Relaxed structures: MoSi4C5

One point defect at a time was put into MoSi4C5: C vacancy (site 4 of 5); C-on-Si antisite (site 4 of 4). The perfect cell has 40 atoms. Its lattice was held, and the atoms relaxed.

A neutral C vacancy (site 4 of 5) in MoSi4C5 (R3m), 40-atom cell, relaxed in PBEsol (VASP):
{"group": "R3m", "cell": {"a": 6.174, "c": 39.27}, "sites": [["C", "3a", 0, 0, 0.094], ["C", "3a", 0, 0, 0.3641], ["C", "3a", 0, 0, 0.5061], ["C", "3a", 0, 0, 0.903], ["C", "9b", 0.0001, 0.5, 0.3635], ["C", "9b", 0.0003, 0.5001, 0.5058], ["C", "9b", 0.0005, 0.5002, 0.0946], ["C", "9b", 0.0027, 0.5014, 0.6341], ["C", "9b", 0.1668, 0.3335, 0.2365], ["Mo", "3a", 0, 0, 0.1482], ["Mo", "9b", 0.0009, 0.5005, 0.1486], ["Si", "3a", 0, 0, 0.4131], ["Si", "3a", 0, 0, 0.5538], ["Si", "3a", 0, 0, 0.6834], ["Si", "3a", 0, 0, 0.951], ["Si", "9b", 0.001, 0.5005, 0.5536], ["Si", "9b", 0.0018, 0.5009, 0.4134], ["Si", "9b", 0.0084, 0.5042, 0.951], ["Si", "9b", 0.1674, 0.3348, 0.0154]]}

A neutral C-on-Si antisite (site 4 of 4) in MoSi4C5 (R3m), 40-atom cell, relaxed in PBEsol (VASP):
{"group": "R3m", "cell": {"a": 6.174, "c": 39.27}, "sites": [["C", "3a", 0, 0, 0.0952], ["C", "3a", 0, 0, 0.3642], ["C", "3a", 0, 0, 0.5148], ["C", "3a", 0, 0, 0.5545], ["C", "3a", 0, 0, 0.6339], ["C", "3a", 0, 0, 0.9023], ["C", "9b", 0.0029, 0.5015, 0.0958], ["C", "9b", 0.1667, 0.3334, 0.6977], ["C", "9b", 0.1671, 0.3342, 0.9661], ["C", "9b", 0.1671, 0.3342, 0.8381], ["C", "9b", 0.1821, 0.3641, 0.2345], ["Mo", "3a", 0, 0, 0.1478], ["Mo", "9b", 0.0179, 0.509, 0.15], ["Si", "3a", 0, 0, 0.4132], ["Si", "3a", 0, 0, 0.6821], ["Si", "3a", 0, 0, 0.9506], ["Si", "9b", 0.0018, 0.5009, 0.4133], ["Si", "9b", 0.004, 0.502, 0.553], ["Si", "9b", 0.1672, 0.3344, 0.015], ["Si", "9b", 0.169, 0.338, 0.2836]]}
